Relaxed structures: CrRh7

In CrRh7, one Cr atom in 4 was replaced by Mn or Mo. All runs used one cell of 32 atoms, in which the atoms and the lattice relaxed.

CrRh7 (Fm-3m), spin-polarized, relaxed in HSE06:
{"group": "Fm-3m", "cell": {"a": 7.565}, "sites": [["Cr", "4a", 0, 0, 0], ["Rh", "4b", 0, 0, 0.5], ["Rh", "24d", 0, 0.25, 0.25]]}

Mn substituting for Cr in CrRh7 (Fm-3m), 1 in 4, spin-polarized, relaxed in r2SCAN:
{"group": "Pm-3m", "cell": {"a": 7.591}, "sites": [["Cr", "3c", 0, 0.5, 0.5], ["Mn", "1a", 0, 0, 0], ["Rh", "1b", 0.5, 0.5, 0.5], ["Rh", "3d", 0, 0, 0.5], ["Rh", "12i", 0, 0.2517, 0.2517], ["Rh", "12j", 0.2502, 0.2502, 0.5]]}

Mn substituting for Cr in CrRh7 (Fm-3m), 1 in 4, spin-polarized, relaxed in PBEsol:
{"group": "Pm-3m", "cell": {"a": 7.532}, "sites": [["Cr", "3c", 0, 0.5, 0.5], ["Mn", "1a", 0, 0, 0], ["Rh", "1b", 0.5, 0.5, 0.5], ["Rh", "3d", 0, 0, 0.5], ["Rh", "12i", 0, 0.2516, 0.2516], ["Rh", "12j", 0.2502, 0.2502, 0.5]]}

Mn substituting for Cr in CrRh7 (Fm-3m), 1 in 4, spin-polarized, relaxed in HSE06:
{"group": "Pm-3m", "cell": {"a": 7.569}, "sites": [["Cr", "3c", 0, 0.5, 0.5], ["Mn", "1a", 0, 0, 0], ["Rh", "1b", 0.5, 0.5, 0.5], ["Rh", "3d", 0, 0, 0.5], ["Rh", "12i", 0, 0.2519, 0.2519], ["Rh", "12j", 0.2501, 0.2501, 0.5]]}

Mo substituting for Cr in CrRh7 (Fm-3m), 1 in 4, spin-polarized, relaxed in r2SCAN:
{"group": "Pm-3m", "cell": {"a": 7.602}, "sites": [["Cr", "3c", 0, 0.5, 0.5], ["Mo", "1a", 0, 0, 0], ["Rh", "1b", 0.5, 0.5, 0.5], ["Rh", "3d", 0, 0, 0.5], ["Rh", "12i", 0, 0.2493, 0.2493], ["Rh", "12j", 0.25, 0.25, 0.5]]}

Mo substituting for Cr in CrRh7 (Fm-3m), 1 in 4, spin-polarized, relaxed in PBEsol:
{"group": "Pm-3m", "cell": {"a": 7.546}, "sites": [["Cr", "3c", 0, 0.5, 0.5], ["Mo", "1a", 0, 0, 0], ["Rh", "1b", 0.5, 0.5, 0.5], ["Rh", "3d", 0, 0, 0.5], ["Rh", "12i", 0, 0.2506, 0.2506], ["Rh", "12j", 0.2501, 0.2501, 0.5]]}

Mo substituting for Cr in CrRh7 (Fm-3m), 1 in 4, spin-polarized, relaxed in HSE06:
{"group": "Pm-3m", "cell": {"a": 7.573}, "sites": [["Cr", "3c", 0, 0.5, 0.5], ["Mo", "1a", 0, 0, 0], ["Rh", "1b", 0.5, 0.5, 0.5], ["Rh", "3d", 0, 0, 0.5], ["Rh", "12i", 0, 0.2477, 0.2477], ["Rh", "12j", 0.2499, 0.2499, 0.5]]}
